Orthorhombic ScAsO4 from first principles

This crystal was modelled from AlPO4 (Cmcm) by replacing Al by Sc, then replacing P by As.

r2SCAN: meta-GGA DFT (VASP), gave the structure
HSE06: hybrid DFT (VASP), at the r2SCAN geometry
PBEsol: plane-wave DFT (VASP), relaxed for itself
SevenNet-l3i5: machine-learned potential, relaxed for itself

Computing times, on virtual CPUs of a shared Intel Xeon server
Method | k-points | One run
r2SCAN (VASP) | 6×6×4 | 4.3 min on 1 CPU
PBEsol (VASP) | 6×6×4 | 2.6 min on 1 CPU
revTPSS (VASP) | 6×6×4 | 6.6 min on 1 CPU
HSE06 (VASP) | 4×4×2 | 5.1 min on 16 CPUs
DD-RSH-CAM (VASP) | 4×4×2 | 8.1 min on 16 CPUs
HSE06+BSE (VASP) | 5×5×3 | 11 min on 16 CPUs
SevenNet-l3i5 | n/a | 1 s on 1 CPU
One run is the wall time to compute the 12-atom cell from scratch, at fixed geometry with those k-points, plus any analysis of its bands, orbitals and charges, which differs between methods. One run of DD-RSH-CAM (VASP) leaves out the run for its permittivity. The time of a method with +BSE in its name includes its semilocal bands and screening, but not the run whose gap it borrows.

Orthorhombic, Cmcm (No. 63), with a = 5.552 Å, b = 8.274 Å, c = 6.704 Å
O 8f (0, 0.245, 0.540), 8g (0.247, 0.025, 1/4)
Sc 4a (0, 0, 0)
As 4c (0, 0.646, 1/4)

Sc has 6 O at 2.04 to 2.18 Å; As has 4 O at 1.67 to 1.72 Å.

Property | Method and value
Band gap (eV) | r2SCAN gives 3.54, HSE06 gives 4.93, PBEsol gives 2.81
Formation energy (eV/atom) | r2SCAN gives −2.462, PBEsol gives −2.290, SevenNet-l3i5 gives −2.211
Volume per atom (Å³) | r2SCAN gives 12.83, PBEsol gives 12.81, SevenNet-l3i5 gives 13.40
Mean static permittivity | PBEsol gives 12.8
Bulk modulus (GPa) | r2SCAN gives 86, PBEsol gives 81, SevenNet-l3i5 gives 75
Harmonic-mean electron mass (m_e) | r2SCAN gives 0.785, PBEsol gives 0.729
Harmonic-mean hole mass (m_e) | PBEsol gives 2.53
Mean electronic permittivity | PBEsol gives 3.80
Shear modulus (GPa) | r2SCAN gives 51, PBEsol gives 47, SevenNet-l3i5 gives 45

In r2SCAN the gap is indirect; the valence edge is mainly O p; the conduction edge is mainly Sc d. The hybrid DD-RSH-CAM in the program VASP disagrees on the band gap, giving 6.99 eV. Excitons were added by the Bethe-Salpeter equation (HSE06+BSE, in VASP), on PBEsol bands moved rigidly to the gap of HSE06. In tests, such excitons' binding energies lay up to 35% above those of published calculations. The ions are held still. In a polar crystal their screening weakens the real binding, at times severalfold if it is well under 1 eV. The equation's k-mesh and limited bands can put its refractive index 5% off, or 10% near the absorption edge. HSE06's gap is often 1 to 3 eV too narrow in a wide-gap crystal, and about 1 eV in a thin film, which puts the excitons too low by as much, and an index up to 15% too high. In HSE06+BSE, the lowest direct exciton's binding energy is 0.72 eV and the mean refractive index at 589 nm is 1.98. The binding energy counts from the smallest direct gap, and that exciton is dark or weak.

At 0 K, PBEsol finds no imaginary vibration at the zone centre.